Crystal record: NaTlGa2Te4 (I422)

NaTlGa2Te4 was built from TlGaTe2 (I4/mcm) by replacing 50% of the Tl by Na in an ordered pattern.

Method
PBEsol: plane-wave DFT (VASP), gave the structure
HSE06@PBE: hybrid DFT (GPAW), at the PBEsol geometry
PET-MAD-S 1.6: machine-learned potential, relaxed for itself
r2SCAN: meta-GGA DFT (GPAW), relaxed for itself

Computing times, on virtual CPUs of a shared AMD EPYC server
Method | k-points | One run
PBEsol (VASP) | 5×5×5 | not given
r2SCAN (GPAW) | 5×5×5 | 2.1 min on 6 CPUs
HSE06@PBE (GPAW) | 3×3×3 | 83 s on 2 CPUs
PET-MAD-S 1.6 | n/a | under 1 s on 1 CPU
One run is the wall time to compute the 8-atom cell from scratch, at fixed geometry with those k-points, plus any analysis of its bands, orbitals and charges, which differs between methods.

Spin-orbit coupling is left out of the properties listed below, though the crystal holds Te and Tl.

Structure
The crystal is tetragonal, I422 (No. 97), with a = 8.206 Å, c = 6.769 Å. Its sites are Ga 4c (0, 1/2, 0); Te 8j (0.176, 0.324, 1/4); Na 2a (0, 0, 0); Tl 2b (0, 0, 1/2). Ga has 4 Te at 2.65 Å.

Properties
Property | PBEsol | HSE06@PBE | PET-MAD-S 1.6 | r2SCAN
Band gap (eV) | 0.78 | 1.41 | n/a | 1.28
Formation energy (eV/atom) | −0.452 | n/a | −0.605 | n/a
Volume per atom (Å³) | 28.48 | n/a | 30.39 | 30.24
Bulk modulus (GPa) | 27 | n/a | 24 | 25
Harmonic-mean electron mass (m_e) | 0.175 | n/a | n/a | n/a
Harmonic-mean hole mass (m_e) | 0.48 | n/a | n/a | n/a
Shear modulus (GPa) | 16 | n/a | 13 | 14
Debye temperature from elasticity (K) | 170 | n/a | 157 | 163

In PBEsol the gap is indirect; the valence edge is mainly Te p; the conduction edge is mainly Ga s and Te p.

Stability
At 0 K, PBEsol finds no imaginary vibration at the zone centre. Its PBEsol energy of mixing from TlGaTe2 and NaGaTe2 in the I4/mcm structure is −6 meV/atom.